Monoclinic Au2CdSiSe3Te from first principles

Au2CdSiSe3Te was built from Cu2CdSiSe3Te (Cm) by replacing Cu by Au.

Method
We optimised the atoms and lattice with plane-wave HSE06 in VASP, keeping the symmetry. For comparison we relaxed it with r2SCAN (VASP) and the machine-learned potential MACE-MPA-0.

Computing times, on virtual CPUs of a shared Intel Xeon server
Method | k-points | One run
HSE06 (VASP) | 3×3×3 | 5.6 min on 8 CPUs
r2SCAN (VASP) | 5×5×5 | 3.6 min on 6 CPUs
LMBJ (VASP) | 5×5×5 | 6.4 min on 1 CPU
HSE03 (VASP) | 3×3×3 | 4.4 min on 8 CPUs
MACE-MPA-0 | n/a | under 1 s on 1 CPU
One run is the wall time to compute the 8-atom cell from scratch, at fixed geometry with those k-points, plus any analysis of its bands, orbitals and charges, which differs between methods. Semilocal runs correct the energies, forces and stresses of HSE06 (VASP) and HSE03 (VASP) for a coarse k-mesh, and a single run's time leaves them out.

A machine-learned potential finds that this structure, once disturbed, distorts and gains at least 8 meV per atom. Spin-orbit coupling is left out of the properties listed below, though the crystal holds Te. The HSE06 k-mesh is coarse, which can put its gap about 0.05 eV off.

Properties
Property | Method and value
Band gap (eV) | HSE06 gives 0.74, r2SCAN gives 0.34
Formation energy (eV/atom) | HSE06 gives −0.282, r2SCAN gives −0.251, MACE-MPA-0 gives −0.222
Volume per atom (Å³) | HSE06 gives 26.61, r2SCAN gives 26.46, MACE-MPA-0 gives 27.71
Harmonic-mean electron mass (m_e) | HSE06 gives 0.128, r2SCAN gives 0.137

Local-orbital PBEsol in the program GPAW disagrees on the band gap, giving 0.00 eV. PBEsol in the program GPAW disagrees on the band gap, giving 0.00 eV. MS2 in the program VASP has no result, as it relaxes the crystal to another structure.

Stability
At 0 K, MACE-MPA-0 finds a vibration that is very soft or unstable.

Structure
The crystal is monoclinic (Cm). Its primitive cell in POSCAR format:
Au2CdSiSe3Te
1.0
4.2894 -4.2018 0.0087
4.2894 4.2018 0.0087
-4.1905 0 5.8968
Si Au Se Cd Te
1 2 3 1 1
Direct
0.9611 0.9611 0.4833
0.8006 0.2702 0.9782
0.2702 0.8006 0.9782
0.8542 0.8542 0.7105
0.1065 0.6649 0.2574
0.6649 0.1065 0.2574
0.4591 0.4591 0.4856
0.3226 0.3226 0.7578